Crystal record: SnGe4Pb7 (P3m1)

SnGe4Pb7 was derived from SnGe4Si7 (P3m1; itself made from Si by substitution) by replacing Si by Pb.

Method
VASP relaxed the cell in r2SCAN, with PBE PAW potentials (Ge_d, Sn_d, Pb_d), a 520 eV cutoff, Gaussian smearing of 0.1 eV. A copy was also relaxed with PBEsol (GPAW) and the machine-learned potential PET-MAD-S 1.6.

Computing times, on virtual CPUs of a shared Intel Xeon server
Method | k-points | One run
r2SCAN (VASP) | 8×8×2 | not given
r2SCAN (GPAW) | 8×8×2 | 21 min on 8 CPUs
PBEsol (GPAW) | 8×8×2 | 2 min on 8 CPUs
rSCAN (GPAW) | 8×8×2 | 20 min on 8 CPUs
TASK (VASP) | 8×8×2 | not given
HSE06 (VASP) | 5×5×1 | not given
HSE12 (VASP) | 5×5×1 | not given
PET-MAD-S 1.6 | n/a | under 1 s on 1 CPU
One run is the wall time to compute the 12-atom cell from scratch, at fixed geometry with those k-points, plus any analysis of its bands, orbitals and charges, which differs between methods.

An atom moved by 1.3 Å as the cell relaxed, so its bonds may not be those that it was built with. The cell's proportions changed by 103% as it relaxed. A machine-learned potential finds that this structure, once disturbed, distorts and gains at least 73 meV per atom. The density of states is a broadened average over interpolated bands, and can be 20% or more from the value at the Fermi level itself.

Properties
Method | Formation energy (eV/atom) | Volume per atom (Å³) | Density of states within 0.4 eV of E_F (states/eV per atom)
r2SCAN | 0.255 | 28.59 | 0.52
PBEsol | 0.185 | 27.12 | 0.54
PET-MAD-S 1.6 | 0.266 | 29.19 | n/a

It has no band gap in r2SCAN, and the states at the Fermi level are mainly Pb p and Ge p.

Stability
At 0 K, PET-MAD-S 1.6 finds a vibration that is very soft or unstable. In r2SCAN it is unstable against its elements.

Structure
The crystal is trigonal (P3m1). Its primitive cell in extended XYZ format, in Å:
12
Lattice="3.4549 0 0 -1.7275 2.992 0 0 0 33.1828" pbc="T T T"
Pb 1.727 0.997 1.963
Pb 0 1.995 10.377
Pb 0 0 7.376
Pb 0 0 21.312
Pb 1.727 0.997 18.366
Pb 0 1.995 27.549
Pb 0 0 24.564
Ge 0 0 4.451
Ge 1.727 0.997 15.401
Ge 1.727 0.997 32.057
Ge 0 1.995 30.468
Sn 0 1.995 13.507